Tetragonal YCo2Sb2 from first principles

YCo2Sb2 was modelled from YCo2P2 (I4/mmm) by replacing P by Sb.

VASP relaxed the cell in PBEsol, with PBE PAW potentials (Co, Y_sv, Sb), a 520 eV cutoff, Gaussian smearing of 0.1 eV. That geometry also served for the hybrid HSE06 (our DFT code).

Computing times, on virtual CPUs of a shared AMD EPYC server
Method | k-points | One run
PBEsol (VASP) | 10×10×10 | not given
r2SCAN-L (VASP) | 10×10×10 | not given
r2SCAN (our DFT code) | 10×10×10 | 75 s on 1 CPU
HSE06 (our DFT code) | 8×8×8 | 62 s on 8 CPUs
HSE12s (our DFT code) | 8×8×8 | 85 s on 8 CPUs
PBEsol+DMFT (w2dynamics) | 12×12×12 | not given
One run is the wall time to compute the 5-atom cell from scratch, at fixed geometry with those k-points, plus any analysis of its bands, orbitals and charges, which differs between methods. DMFT's k-points and times are for primitive cells, which can have fewer atoms, and one run covers its bands and all the iterations of its loop.

The anisotropy is the energy with the spins across an axis, as a mean over such directions, less that with them along it. Here that axis is the crystal's main axis of symmetry. It is the spin-orbit part alone, with no dipolar or shape energy, for a perfectly ordered crystal at 0 K, from the magnetic force theorem on a finer k-mesh than the one listed (in the first method, 16×16×16). In tests on 17 metals, PBEsol gave the measured sign for 16, but came within a factor of two for only 10. HSE06 tends to make a metal's bands too wide and its moments too large, so a GGA is often nearer to measurement. Bulk YCo2Sb2 was computed with parallel spins. At its relaxed geometry under PBEsol, the lower of two antiparallel starts ends within 15 meV per magnetic atom, so the true order is left open.

Tetragonal, I4/mmm (No. 139), with a = 4.188 Å, c = 10.686 Å
Sb 4e (0, 0, 0.3671)
Co 4d (0, 1/2, 1/4)
Y 2a (0, 0, 0)

Property | Method and value
Formation energy (eV/atom) | PBEsol gives −0.425
Spin moment per atom (μB) | PBEsol gives 0.29, HSE06 gives 0.38
Volume per atom (Å³) | PBEsol gives 18.74
Magnetocrystalline anisotropy (positive for an easy axis), in meV/atom | PBEsol gives 0.076

It has no band gap in PBEsol, and the states at the Fermi level are mainly Co d. It has none in HSE06 or HSE12s either. r2SCAN in our DFT code disagrees on the magnetocrystalline anisotropy (positive for an easy axis), giving −0.064 meV/atom. The hybrid HSE12s in our DFT code disagrees on the spin moment per atom, giving 0.63 μB. Dynamical mean-field theory (PBEsol+DMFT in w2dynamics; U = 7.3 eV and J = 0.88 eV on Co d; a static U of 2 eV on Sb p) describes the paramagnet at 600 K. Such results depend on U and J, and some true Mott insulators stay metals. The paramagnet is a metal whose quasiparticles are damped, so its mass enhancement is rough. It has a mass enhancement of 1.8 and no large unscreened d moment.

At 0 K, PBEsol finds no imaginary vibration at the zone centre.